Relaxed structures: FeTeO3F

Films of FeTeO3F with (001) faces were cut to different thicknesses. Each has the bulk's composition, and bare surfaces. The in-plane lattice was held at the bulk's, and all atoms relaxed.

FeTeO3F (P21/c), spin-polarized, not the ground state, relaxed in HSE06:
{"group": "P2_1/c", "cell": {"a": 5.148, "b": 5.106, "c": 12.801, "beta": 105.64}, "sites": [["F", "4e", 0.236, 0.0613, 0.511], ["Fe", "4e", 0.1104, 0.7443, 0.5721], ["O", "4e", 0.0788, 0.58, 0.203], ["O", "4e", 0.1252, 0.5625, 0.4289], ["O", "4e", 0.4525, 0.6046, 0.6567], ["Te", "4e", 0.3216, 0.6904, 0.3323]]}

The (001) surface of FeTeO3F (P21/c), 6.2 Å film, spin-polarized, not the ground state, relaxed in HSE06:
12
Lattice="5.1426 0 0 0 5.1041 0 0 0 17.9721" pbc="T T F"
Te 3.269 3.443 6.823
O 2.021 1.904 6.981
O 4.822 4.667 6.995
Fe 0.901 0.688 7.775
F 4.453 2.239 7.767
O 2.367 4.344 8.226
O 0.858 0.76 9.746
F 3.914 2.865 10.205
Fe 2.324 4.416 10.197
O 3.545 0.437 10.977
O 1.203 3.2 10.991
Te 5.098 1.661 11.149

The (001) surface of FeTeO3F (P21/c), 6.2 Å film, spin-polarized, not the ground state, relaxed in PBEsol:
12
Lattice="5.0571 0 0 0 5.0114 0 0 0 17.9721" pbc="T T F"
Te 3.2 3.386 6.772
O 1.983 1.798 6.852
O 4.809 4.569 6.87
Fe 0.88 0.672 7.768
F 4.382 2.173 7.777
O 2.337 4.248 8.247
O 0.834 0.764 9.725
F 3.846 2.838 10.195
Fe 2.291 4.339 10.204
O 3.419 0.443 11.102
O 1.188 3.213 11.12
Te 5.028 1.626 11.2

The (001) surface of FeTeO3F (P21/c), 6.2 Å film, spin-polarized, not the ground state, relaxed in r2SCAN:
12
Lattice="5.1299 0 0 0 5.066 0 0 0 17.9721" pbc="T T F"
Te 3.25 3.397 6.802
O 1.996 1.855 6.939
O 4.826 4.595 6.972
Fe 0.878 0.673 7.785
F 4.421 2.174 7.781
O 2.358 4.294 8.226
O 0.859 0.772 9.746
F 3.925 2.892 10.191
Fe 2.338 4.393 10.187
O 3.521 0.471 11
O 1.22 3.211 11.033
Te 5.097 1.669 11.17

The (001) surface of FeTeO3F (P21/c), 12.3 Å film, spin-polarized, not the ground state, relaxed in HSE06:
24
Lattice="5.1426 0 0 0 5.1041 0 0 0 24.1413" pbc="T T F"
O 2.369 2.31 6.769
Te 3.654 3.871 6.804
O 0.003 0.101 6.957
Fe 1.324 1.131 7.75
F 4.721 2.799 8.027
O 2.656 4.735 8.173
F 2.084 2.288 9.341
O 0.584 0.246 9.73
Fe 1.959 4.064 9.982
Te 4.551 1.096 10.95
O 3.354 4.747 11.055
O 1.198 3.237 11.595
O 0.261 0.685 12.547
O 3.248 2.195 13.086
Te 2.051 3.649 13.191
Fe 4.642 1.512 14.16
O 0.876 2.798 14.411
F 4.518 4.84 14.8
O 3.946 2.183 15.968
F 1.881 0.247 16.115
Fe 0.135 3.683 16.391
O 1.456 2.653 17.185
Te 2.947 1.319 17.338
O 4.233 4.862 17.373

The (001) surface of FeTeO3F (P21/c), 12.3 Å film, spin-polarized, not the ground state, relaxed in PBEsol:
24
Lattice="5.0571 0 0 0 5.0114 0 0 0 24.1413" pbc="T T F"
O 2.392 2.22 6.808
O 0.149 0.132 6.921
Te 3.715 3.756 6.871
Fe 1.372 1.105 7.872
F 4.821 2.73 8.164
O 2.726 4.642 8.245
F 2.312 2.194 9.407
O 0.582 0.291 9.7
Fe 1.95 3.991 9.989
Te 4.492 1.166 11.003
O 3.28 4.679 11.137
O 1.099 3.162 11.55
O 0.336 0.656 12.591
O 3.213 2.173 13.005
Te 2 3.672 13.138
Fe 4.542 1.485 14.153
O 0.853 2.797 14.441
F 4.18 4.7 14.734
O 3.766 2.136 15.897
F 1.671 0.224 15.978
Fe 0.063 3.611 16.269
O 1.286 2.638 17.22
Te 2.777 1.25 17.27
O 4.101 4.726 17.333

The (001) surface of FeTeO3F (P21/c), 12.3 Å film, spin-polarized, not the ground state, relaxed in r2SCAN:
24
Lattice="5.1299 0 0 0 5.066 0 0 0 24.1413" pbc="T T F"
O 2.389 2.265 6.797
Te 3.673 3.824 6.816
O 0.044 0.083 6.949
Fe 1.322 1.121 7.801
F 4.771 2.744 8.06
O 2.685 4.693 8.206
F 2.158 2.251 9.387
O 0.572 0.255 9.709
Fe 1.963 4.042 9.989
Te 4.543 1.138 10.947
O 3.34 4.739 11.082
O 1.17 3.241 11.597
O 0.286 0.708 12.544
O 3.246 2.206 13.06
Te 2.042 3.671 13.194
Fe 4.623 1.509 14.153
O 0.884 2.788 14.432
F 4.427 4.784 14.754
O 3.9 2.16 15.936
F 1.814 0.211 16.081
Fe 0.133 3.654 16.341
O 1.412 2.616 17.192
Te 2.913 1.291 17.325
O 4.196 4.798 17.344

The (001) surface of FeTeO3F (P21/c), 18.5 Å film, spin-polarized, not the ground state, relaxed in HSE06:
36
Lattice="5.1426 0 0 0 5.1041 0 0 0 30.3106" pbc="T T F"
O 2.415 2.184 6.698
Te 3.694 3.756 6.771
O 0.029 5.097 6.954
Fe 1.38 1.017 7.698
F 4.751 2.686 7.997
O 2.667 4.596 8.133
F 2.12 2.129 9.26
O 0.616 0.104 9.789
Fe 1.967 3.894 9.941
Te 4.563 0.912 11.007
O 3.372 4.552 11.014
O 1.25 2.998 11.535
O 0.204 0.435 12.63
Te 2.094 3.52 13.117
O 3.228 2.012 13.185
Fe 4.677 1.31 14.248
O 0.762 2.854 14.314
F 3.822 4.801 15.005
F 1.014 0.303 15.305
O 4.075 2.25 15.996
Fe 0.159 3.794 16.062
O 1.609 3.092 17.126
Te 2.743 1.584 17.193
O 4.632 4.669 17.68
O 3.586 2.106 18.775
O 1.464 0.552 19.297
Te 0.274 4.192 19.303
Fe 2.87 1.21 20.37
O 4.221 5 20.522
F 2.717 2.975 21.05
O 2.169 0.508 22.178
F 0.085 2.418 22.313
Fe 3.457 4.087 22.613
O 4.808 0.007 23.356
Te 1.142 1.348 23.54
O 2.421 2.92 23.612

The (001) surface of FeTeO3F (P21/c), 18.5 Å film, spin-polarized, not the ground state, relaxed in PBEsol:
36
Lattice="5.0571 0 0 0 5.0114 0 0 0 30.3106" pbc="T T F"
O 2.425 2.116 6.785
O 0.172 0.046 6.934
Te 3.751 3.648 6.866
Fe 1.406 1.014 7.87
F 4.866 2.638 8.17
O 2.74 4.531 8.223
F 2.379 2.081 9.366
O 0.629 0.207 9.734
Fe 1.971 3.869 9.964
Te 4.522 1.048 11.05
O 3.318 4.545 11.094
O 1.169 2.985 11.512
O 0.31 0.459 12.649
O 3.255 2.031 13.081
Te 2.075 3.569 13.091
Fe 4.614 1.312 14.242
O 0.813 2.819 14.353
F 3.724 4.689 14.944
F 1.032 0.322 15.367
O 3.944 2.192 15.958
Fe 0.143 3.7 16.068
Te 2.681 1.443 17.22
O 1.501 2.98 17.229
O 4.446 4.552 17.661
O 3.587 2.027 18.798
O 1.438 0.466 19.216
Te 0.234 3.963 19.261
Fe 2.785 1.142 20.346
O 4.127 4.805 20.577
F 2.377 2.93 20.944
O 2.016 0.48 22.088
F 4.947 2.373 22.141
Fe 3.35 3.998 22.441
Te 1.006 1.363 23.444
O 4.584 4.966 23.376
O 2.332 2.895 23.526

The (001) surface of FeTeO3F (P21/c), 18.5 Å film, spin-polarized, not the ground state, relaxed in r2SCAN:
36
Lattice="5.1299 0 0 0 5.066 0 0 0 30.3106" pbc="T T F"
O 2.448 2.132 6.746
Te 3.736 3.69 6.792
O 0.08 5.04 6.96
Fe 1.389 0.999 7.774
F 4.833 2.628 8.052
O 2.712 4.545 8.162
F 2.267 2.087 9.321
O 0.642 0.138 9.757
Fe 1.995 3.867 9.939
Te 4.574 0.953 10.996
O 3.393 4.529 11.022
O 1.232 3 11.527
O 0.238 0.45 12.625
Te 2.091 3.531 13.115
O 3.222 2 13.169
Fe 4.667 1.303 14.24
O 0.763 2.847 14.318
F 3.801 4.755 15.004
F 1.024 0.311 15.307
O 4.061 2.219 15.992
Fe 0.158 3.763 16.071
O 1.602 3.066 17.141
Te 2.733 1.535 17.195
O 4.587 4.616 17.685
O 3.593 2.066 18.784
O 1.432 0.537 19.289
Te 0.251 4.113 19.314
Fe 2.829 1.199 20.372
O 4.183 4.928 20.554
F 2.558 2.979 20.99
O 2.113 0.521 22.148
F 5.122 2.438 22.259
Fe 3.435 4.067 22.537
O 4.745 0.026 23.35
Te 1.089 1.376 23.518
O 2.377 2.934 23.565
